Relaxed structures: In2Ga3AlAs6

In In2Ga3AlAs6, one Al atom in 4 was replaced by Mg, Ge or Hg. All runs used one cell of 48 atoms, in which the atoms and the lattice relaxed.

Mg substituting for Al in In2Ga3AlAs6 (P3m1), 1 in 4, relaxed in r2SCAN:
{"group": "P3m1", "cell": {"a": 8.196, "c": 20.439}, "sites": [["Al", "3d", 0.5027, 0.0055, 0.0025], ["As", "1a", 0, 0, 0.1979], ["As", "1a", 0, 0, 0.5392], ["As", "1a", 0, 0, 0.875], ["As", "1b", "1/3", "2/3", 0.0383], ["As", "1b", "1/3", "2/3", 0.3797], ["As", "1b", "1/3", "2/3", 0.72], ["As", "3d", 0.0003, 0.5001, 0.538], ["As", "3d", 0.0009, 0.5005, 0.2002], ["As", "3d", 0.3321, 0.166, 0.3794], ["As", "3d", 0.3357, 0.1679, 0.7182], ["As", "3d", 0.3417, 0.1709, 0.0404], ["As", "3d", 0.5008, 0.0015, 0.8796], ["Ga", "1b", "1/3", "2/3", 0.159], ["Ga", "1b", "1/3", "2/3", 0.4993], ["Ga", "1b", "1/3", "2/3", 0.8416], ["Ga", "3d", 0.3314, 0.1657, 0.839], ["Ga", "3d", 0.3324, 0.1662, 0.4994], ["Ga", "3d", 0.3372, 0.1686, 0.159], ["In", "1a", 0, 0, 0.3263], ["In", "1a", 0, 0, 0.669], ["In", "3d", 0.0002, 0.5001, 0.3284], ["In", "3d", 0.0014, 0.5007, 0.6672], ["Mg", "1a", 0, 0, 0.0012]]}

Mg substituting for Al in In2Ga3AlAs6 (P3m1), 1 in 4, relaxed in PBE:
{"group": "P3m1", "cell": {"a": 8.305, "c": 20.667}, "sites": [["Al", "3d", 0.503, 0.0059, 0.0026], ["As", "1a", 0, 0, 0.1974], ["As", "1a", 0, 0, 0.5393], ["As", "1a", 0, 0, 0.8757], ["As", "1b", "1/3", "2/3", 0.0377], ["As", "1b", "1/3", "2/3", 0.3793], ["As", "1b", "1/3", "2/3", 0.7201], ["As", "3d", 0.0002, 0.5001, 0.538], ["As", "3d", 0.001, 0.5005, 0.2], ["As", "3d", 0.3319, 0.1659, 0.379], ["As", "3d", 0.3357, 0.1679, 0.7182], ["As", "3d", 0.3414, 0.1707, 0.0399], ["As", "3d", 0.5008, 0.0017, 0.88], ["Ga", "1b", "1/3", "2/3", 0.1587], ["Ga", "1b", "1/3", "2/3", 0.4994], ["Ga", "1b", "1/3", "2/3", 0.8421], ["Ga", "3d", 0.3312, 0.1656, 0.8393], ["Ga", "3d", 0.3323, 0.1662, 0.4995], ["Ga", "3d", 0.3375, 0.1688, 0.1588], ["In", "1a", 0, 0, 0.3259], ["In", "1a", 0, 0, 0.6693], ["In", "3d", 0.0002, 0.5001, 0.3284], ["In", "3d", 0.0015, 0.5007, 0.6674], ["Mg", "1a", 0, 0, 0.0017]]}

Ge substituting for Al in In2Ga3AlAs6 (P3m1), 1 in 4, spin-polarized, relaxed in r2SCAN:
{"group": "P3m1", "cell": {"a": 8.227, "c": 20.305}, "sites": [["Al", "3d", 0.0026, 0.5013, 0.9991], ["As", "1a", 0, 0, 0.198], ["As", "1a", 0, 0, 0.5385], ["As", "1a", 0, 0, 0.8784], ["As", "1b", "1/3", "2/3", 0.0387], ["As", "1b", "1/3", "2/3", 0.3793], ["As", "1b", "1/3", "2/3", 0.7177], ["As", "3d", 0.0001, 0.5001, 0.1992], ["As", "3d", 0.0011, 0.5006, 0.878], ["As", "3d", 0.3324, 0.1662, 0.719], ["As", "3d", 0.3329, 0.1664, 0.3789], ["As", "3d", 0.3415, 0.1708, 0.0386], ["As", "3d", 0.5002, 0.0004, 0.5386], ["Ga", "1b", "1/3", "2/3", 0.1607], ["Ga", "1b", "1/3", "2/3", 0.5004], ["Ga", "1b", "1/3", "2/3", 0.838], ["Ga", "3d", 0.3334, 0.1667, 0.5], ["Ga", "3d", 0.3342, 0.1671, 0.1608], ["Ga", "3d", 0.3352, 0.1676, 0.8398], ["Ge", "1a", 0, 0, 0.0019], ["In", "1a", 0, 0, 0.3287], ["In", "1a", 0, 0, 0.6685], ["In", "3d", 0.0002, 0.5001, 0.3296], ["In", "3d", 0.5005, 0.001, 0.6689]]}

Ge substituting for Al in In2Ga3AlAs6 (P3m1), 1 in 4, spin-polarized, relaxed in PBE:
{"group": "P3m1", "cell": {"a": 8.337, "c": 20.537}, "sites": [["Al", "3d", 0.0027, 0.5014, 0.9993], ["As", "1a", 0, 0, 0.1982], ["As", "1a", 0, 0, 0.5385], ["As", "1a", 0, 0, 0.8778], ["As", "1b", "1/3", "2/3", 0.0384], ["As", "1b", "1/3", "2/3", 0.379], ["As", "1b", "1/3", "2/3", 0.7176], ["As", "3d", 0.0002, 0.5001, 0.1989], ["As", "3d", 0.0013, 0.5006, 0.8784], ["As", "3d", 0.3325, 0.1663, 0.7188], ["As", "3d", 0.3331, 0.1666, 0.3786], ["As", "3d", 0.3414, 0.1707, 0.0384], ["As", "3d", 0.5002, 0.0004, 0.5387], ["Ga", "1b", "1/3", "2/3", 0.1608], ["Ga", "1b", "1/3", "2/3", 0.5005], ["Ga", "1b", "1/3", "2/3", 0.8382], ["Ga", "3d", 0.3334, 0.1667, 0.5001], ["Ga", "3d", 0.334, 0.167, 0.161], ["Ga", "3d", 0.3356, 0.1678, 0.8399], ["Ge", "1a", 0, 0, 0.0014], ["In", "1a", 0, 0, 0.3291], ["In", "1a", 0, 0, 0.6687], ["In", "3d", 0.0002, 0.5001, 0.3296], ["In", "3d", 0.5005, 0.0009, 0.669]]}

Hg substituting for Al in In2Ga3AlAs6 (P3m1), 1 in 4, spin-polarized, relaxed in r2SCAN:
{"group": "P3m1", "cell": {"a": 8.204, "c": 20.446}, "sites": [["Al", "3d", 0.5007, 0.0015, 0.0009], ["As", "1a", 0, 0, 0.198], ["As", "1a", 0, 0, 0.5394], ["As", "1a", 0, 0, 0.8718], ["As", "1b", "1/3", "2/3", 0.0391], ["As", "1b", "1/3", "2/3", 0.38], ["As", "1b", "1/3", "2/3", 0.719], ["As", "3d", 0.0001, 0.5001, 0.5379], ["As", "3d", 0.0013, 0.5007, 0.2012], ["As", "3d", 0.3316, 0.1658, 0.3796], ["As", "3d", 0.3361, 0.1681, 0.7174], ["As", "3d", 0.3478, 0.1739, 0.0418], ["As", "3d", 0.5004, 0.0008, 0.8788], ["Ga", "1b", "1/3", "2/3", 0.1604], ["Ga", "1b", "1/3", "2/3", 0.4994], ["Ga", "1b", "1/3", "2/3", 0.8401], ["Ga", "3d", 0.3321, 0.1661, 0.4995], ["Ga", "3d", 0.3336, 0.1668, 0.8378], ["Ga", "3d", 0.3375, 0.1687, 0.1608], ["Hg", "1a", 0, 0, 0.9985], ["In", "1a", 0, 0, 0.327], ["In", "1a", 0, 0, 0.6692], ["In", "3d", 0.0002, 0.5001, 0.3299], ["In", "3d", 0.0013, 0.5007, 0.667]]}

Hg substituting for Al in In2Ga3AlAs6 (P3m1), 1 in 4, spin-polarized, relaxed in PBE:
{"group": "P3m1", "cell": {"a": 8.317, "c": 20.711}, "sites": [["Al", "3d", 0.5006, 0.0013, 0.0005], ["As", "1a", 0, 0, 0.1976], ["As", "1a", 0, 0, 0.5396], ["As", "1a", 0, 0, 0.8725], ["As", "1b", "1/3", "2/3", 0.0387], ["As", "1b", "1/3", "2/3", 0.3799], ["As", "1b", "1/3", "2/3", 0.719], ["As", "3d", 0.0001, 0.5, 0.538], ["As", "3d", 0.0016, 0.5008, 0.2012], ["As", "3d", 0.3314, 0.1657, 0.3794], ["As", "3d", 0.3362, 0.1681, 0.7174], ["As", "3d", 0.3486, 0.1743, 0.0416], ["As", "3d", 0.5004, 0.0008, 0.879], ["Ga", "1b", "1/3", "2/3", 0.1602], ["Ga", "1b", "1/3", "2/3", 0.4997], ["Ga", "1b", "1/3", "2/3", 0.8404], ["Ga", "3d", 0.332, 0.166, 0.4997], ["Ga", "3d", 0.3335, 0.1667, 0.838], ["Ga", "3d", 0.3382, 0.1691, 0.1609], ["Hg", "1a", 0, 0, 0.9991], ["In", "1a", 0, 0, 0.3266], ["In", "1a", 0, 0, 0.6693], ["In", "3d", 0.0002, 0.5001, 0.3299], ["In", "3d", 0.0015, 0.5008, 0.667]]}
